Relaxed structures: Y6As5S

Biaxial strain was applied to Y6As5S in the (001) plane. Positive strain is tensile. Indices refer to the conventional cell of the ordered crystal (C2/m). On the cubic axes of the simpler crystal in which S and As aren't told apart, (001) is of the type {111}. The atoms and the rest of the lattice relaxed, so that the only stress is the imposed one.

Y6As5S (C2/m), +1% biaxial strain in the (001) plane, relaxed in r2SCAN (VASP):
{"group": "C2/m", "cell": {"a": 7.147, "b": 12.379, "c": 7.039, "beta": 109.78}, "sites": [["As", "2a", 0, 0, 0], ["As", "4g", 0, 0.3338, 0], ["As", "4h", 0, 0.1669, 0.5], ["S", "2d", 0, 0.5, 0.5], ["Y", "4i", 0.2494, 0, 0.7513], ["Y", "8j", 0.2493, 0.1672, 0.2494]]}

Y6As5S (C2/m), +1% biaxial strain in the (001) plane, relaxed in PBEsol (GPAW):
{"group": "C2/m", "cell": {"a": 7.055, "b": 12.215, "c": 6.943, "beta": 109.8}, "sites": [["As", "2a", 0, 0, 0], ["As", "4g", 0, 0.3332, 0], ["As", "4h", 0, 0.1668, 0.5], ["S", "2d", 0, 0.5, 0.5], ["Y", "4i", 0.2493, 0.5, 0.2493], ["Y", "8j", 0.2496, 0.3336, 0.7497]]}

Y6As5S (C2/m), +2% biaxial strain in the (001) plane, relaxed in r2SCAN (VASP):
{"group": "C2/m", "cell": {"a": 7.218, "b": 12.501, "c": 7.001, "beta": 110.09}, "sites": [["As", "2a", 0, 0, 0], ["As", "4g", 0, 0.3339, 0], ["As", "4h", 0, 0.1669, 0.5], ["S", "2d", 0, 0.5, 0.5], ["Y", "4i", 0.2491, 0, 0.7513], ["Y", "8j", 0.2491, 0.1673, 0.2493]]}

Y6As5S (C2/m), +2% biaxial strain in the (001) plane, relaxed in PBEsol (GPAW):
{"group": "C2/m", "cell": {"a": 7.125, "b": 12.336, "c": 6.9, "beta": 110.13}, "sites": [["As", "2a", 0, 0, 0], ["As", "4g", 0, 0.3334, 0], ["As", "4h", 0, 0.1669, 0.5], ["S", "2d", 0, 0.5, 0.5], ["Y", "4i", 0.2495, 0.5, 0.2494], ["Y", "8j", 0.2497, 0.3335, 0.7498]]}

Y6As5S (C2/m), +3% biaxial strain in the (001) plane, relaxed in r2SCAN (VASP):
{"group": "C2/m", "cell": {"a": 7.289, "b": 12.624, "c": 6.964, "beta": 110.41}, "sites": [["As", "2a", 0, 0, 0], ["As", "4g", 0, 0.3341, 0], ["As", "4h", 0, 0.1669, 0.5], ["S", "2d", 0, 0.5, 0.5], ["Y", "4i", 0.2488, 0, 0.7514], ["Y", "8j", 0.249, 0.1675, 0.2493]]}

Y6As5S (C2/m), +3% biaxial strain in the (001) plane, relaxed in PBEsol (GPAW):
{"group": "C2/m", "cell": {"a": 7.194, "b": 12.457, "c": 6.856, "beta": 110.47}, "sites": [["As", "2a", 0, 0, 0], ["As", "4g", 0, 0.3335, 0], ["As", "4h", 0, 0.1669, 0.5], ["S", "2d", 0, 0.5, 0.5], ["Y", "4i", 0.2498, 0.5, 0.2494], ["Y", "8j", 0.2499, 0.3334, 0.7499]]}

Y6As5S (C2/m), +3% biaxial strain in the (001) plane, other dimensions held, relaxed in r2SCAN (VASP):
{"group": "C2/m", "cell": {"a": 7.289, "b": 12.624, "c": 7.101, "beta": 110.0}, "sites": [["As", "2a", 0, 0, 0], ["As", "4g", 0, 0.3341, 0], ["As", "4h", 0, 0.1669, 0.5], ["S", "2d", 0, 0.5, 0.5], ["Y", "4i", 0.2485, 0, 0.7519], ["Y", "8j", 0.2487, 0.1677, 0.249]]}

Y6As5S (C2/m), +3% biaxial strain in the (001) plane, other dimensions held, relaxed in PBEsol (GPAW):
{"group": "C2/m", "cell": {"a": 7.194, "b": 12.457, "c": 7.009, "beta": 110.01}, "sites": [["As", "2a", 0, 0, 0], ["As", "4g", 0, 0.3336, 0], ["As", "4h", 0, 0.1669, 0.5], ["S", "2d", 0, 0.5, 0.5], ["Y", "4i", 0.2499, 0, 0.7511], ["Y", "8j", 0.2498, 0.1669, 0.2498]]}
